Relaxed structures: TaNbAsP

Films of TaNbAsP with (010) faces were cut to different thicknesses. Each has the bulk's composition, and bare surfaces. Indices refer to the conventional cell of the ordered crystal (Pc). The in-plane lattice was held at the bulk's, and all atoms relaxed.

The (010) surface of TaNbAsP (Pc), 4.8 Å film, relaxed in r2SCAN (VASP):
8
Lattice="4.7959 -0.0009 0 -2.3943 5.7845 0 0 0 16.6412" pbc="T T F"
As 1.345 3.866 6.28
Nb -1.074 2.932 7.038
P 2.216 0.955 7.364
Ta 2.318 5.726 7.845
Ta 1.117 2.834 8.796
P -1.379 3.848 9.278
Nb 2.521 0.04 9.603
As 0.144 0.974 10.362

The (010) surface of TaNbAsP (Pc), 4.8 Å film, relaxed in PBE (VASP):
8
Lattice="4.8159 -0.0003 0 -2.4036 5.7828 0 0 0 16.6412" pbc="T T F"
As 1.354 3.846 6.258
Nb -1.063 2.937 7.045
P 2.224 0.962 7.341
Ta 2.311 5.731 7.83
Ta 1.105 2.839 8.811
P -1.386 3.854 9.3
Nb 2.547 0.046 9.596
As 0.148 0.955 10.383

The (010) surface of TaNbAsP (Pc), 9.6 Å film, relaxed in r2SCAN (VASP):
16
Lattice="4.7959 -0.0009 0 -2.3943 5.7845 0 0 0 21.4615" pbc="T T F"
As 1.291 3.907 6.329
Nb -1.112 2.894 6.807
P 2.371 0.897 7.642
Ta 2.376 5.74 7.839
Ta 1.201 2.886 8.829
P -1.252 3.839 9
Nb 2.353 0.017 10.057
As -0.021 0.995 10.17
As 1.18 3.887 11.291
Nb 3.554 2.909 11.405
P 2.343 0.946 12.462
Ta 2.402 5.778 12.633
Ta 1.175 2.848 13.623
P -1.224 3.789 13.82
Nb 2.483 0.001 14.654
As 0.09 1.015 15.132

The (010) surface of TaNbAsP (Pc), 9.6 Å film, relaxed in PBE (VASP):
16
Lattice="4.8159 -0.0003 0 -2.4036 5.7828 0 0 0 21.4615" pbc="T T F"
As 1.294 3.902 6.303
Nb -1.106 2.886 6.797
P 2.385 0.895 7.621
Ta 2.388 5.748 7.823
Ta 1.202 2.887 8.816
P -1.258 3.835 9
Nb 2.36 0.02 10.046
As -0.025 0.997 10.174
As 1.182 3.888 11.288
Nb 3.566 2.911 11.415
P 2.351 0.943 12.462
Ta 2.408 5.779 12.645
Ta 1.181 2.857 13.638
P -1.225 3.787 13.841
Nb 0.1 5.778 14.665
As 0.088 1.01 15.159

The (010) surface of TaNbAsP (Pc), 14.5 Å film, relaxed in r2SCAN (VASP):
24
Lattice="4.7959 -0.0009 0 -2.3943 5.7845 0 0 0 26.2819" pbc="T T F"
As 1.29 3.903 6.337
Nb -1.115 2.892 6.813
P 2.381 0.888 7.664
Ta 2.392 5.737 7.836
Ta 1.215 2.888 8.838
P -1.237 3.849 9
Nb 2.364 0.019 10.089
As -0.015 0.993 10.162
As 1.184 3.863 11.314
Nb 3.562 2.891 11.383
P 2.382 0.944 12.528
Ta 0.003 0 12.576
Ta 1.203 2.892 13.706
P -1.213 3.837 13.754
Nb 2.361 0 14.899
As -0.017 0.972 14.968
As 1.186 3.885 16.12
Nb 3.565 2.911 16.193
P 2.358 0.957 17.282
Ta -2.38 5.781 17.443
Ta 1.191 2.845 18.446
P -1.214 3.781 18.618
Nb 2.48 -0.001 19.469
As 0.089 1.011 19.945

The (010) surface of TaNbAsP (Pc), 14.5 Å film, relaxed in PBE (VASP):
24
Lattice="4.8159 -0.0003 0 -2.4036 5.7828 0 0 0 26.2819" pbc="T T F"
As 1.293 3.895 6.302
Nb -1.11 2.884 6.792
P 2.397 0.887 7.637
Ta 2.404 5.745 7.811
Ta 1.218 2.89 8.818
P -1.24 3.847 8.989
Nb 2.372 0.022 10.073
As -0.018 0.995 10.154
As 1.185 3.863 11.301
Nb 3.574 2.894 11.382
P 2.393 0.94 12.52
Ta 0.003 0.001 12.577
Ta 1.209 2.892 13.705
P -1.217 3.831 13.762
Nb 2.367 0.003 14.899
As -0.021 0.972 14.981
As 1.188 3.886 16.128
Nb 3.578 2.914 16.209
P 2.369 0.955 17.292
Ta -2.392 5.782 17.464
Ta 1.198 2.854 18.471
P -1.212 3.779 18.645
Nb 0.096 5.776 19.49
As 0.087 1.004 19.98
